Magnetic moments of LiGdGeO4 (Pnma)

The starting structure is that of NaTmGeO4 (Pnma), with Tm replaced by Gd, and Na replaced by Li.

VASP relaxed the atoms and the lattice in PBE+U, with PBE PAW potentials (Li_sv, O, Ge_d, Gd), a 520 eV cutoff, Gaussian smearing of 0.05 eV, U = 6 eV on Gd f and 2×4×5 k-points along the computed cell's own vectors. The spins are collinear and spin–orbit coupling is left out, so no moment has an orbital part. An atom's moment is the part within a sphere round it, so the atoms' moments needn't add up to the cell's. In a test, a search of spin orders like the one below ended with antiparallel spins for three in four known antiferromagnets, and with parallel ones for seven in eight ferromagnets.

Computing times, on virtual CPUs of a shared Intel Xeon server
Method | k-points | Work | Runs | Total CPU time
PBE+U (VASP) | 2×4×5 | 1 cell of 28 atoms, relaxed | 4 | 12 h
A total includes any relaxation, mostly from another method's geometry, and further runs for band edges, spin states, other properties or references, whose cells and meshes can differ.

The PBE+U formation energy is against the pure elements, each relaxed by the same method. It includes the fitted corrections of Wang et al. (2021) that the Materials Project uses: −0.687 eV for each O. In a test on known compounds, such values lay typically 0.05 eV per atom from measured enthalpies, and over 0.18 in one case of ten. It doesn't show whether the crystal is stable against other compounds.

The crystal is orthorhombic (Pnma). Its 28-atom cell in extended XYZ format, in Å:
28
Lattice="11.3403 0 0 0 6.4943 0 0 0 5.1346" pbc="T T T"
Li 0 0 2.567
Li 5.67 0 0
Li 0 3.247 2.567
Li 5.67 3.247 0
O 0.643 4.871 3.964
O 5.027 1.624 1.396
O 10.697 1.624 1.171
O 6.313 4.871 3.738
O 1.832 0.259 1.18
O 3.838 6.236 3.748
O 9.508 3.506 3.954
O 7.503 2.989 1.387
O 9.508 6.236 3.954
O 7.503 0.259 1.387
O 1.832 2.989 1.18
O 3.838 3.506 3.748
O 4.631 4.871 1.215
O 1.039 1.624 3.783
O 6.709 1.624 3.919
O 10.301 4.871 1.352
Ge 10.4 4.871 4.74
Ge 6.611 1.624 2.173
Ge 0.941 1.624 0.395
Ge 4.729 4.871 2.962
Gd 2.547 4.871 0.094
Gd 3.123 1.624 2.662
Gd 8.793 1.624 5.04
Gd 8.217 4.871 2.473

Spin moments in μB, in the same order of atoms:
PBE+U: 0.00 0.00 0.00 0.00 −0.01 −0.01 −0.01 −0.01 −0.02 −0.02 −0.02 −0.02 −0.02 −0.02 −0.02 −0.02 0.00 0.00 0.00 0.00 0.00 0.00 0.00 0.00 6.84 6.84 6.84 6.84

Net spin moment of the 28-atom cell: PBE+U gives 28.00 μB
Formation energy: PBE+U gives −2.864 eV/atom
Volume: PBE+U gives 13.51 Å³ per atom

In PBE+U the state given has parallel spins, and a gap at the computed k-points. Its spins started with sizes of 7 μB on Gd. The crystal was first relaxed from a start with parallel spins, and two other patterns of signs were then tried at that geometry. The first state is the one given. The nearest other had antiparallel spins that cancel, and lay within 1 meV per atom of Gd of it, above or below. So small a difference leaves the true order open. The relaxation kept the symmetry of the atoms and their starting spins. Any distortions of under 0.02 Å were then averaged out.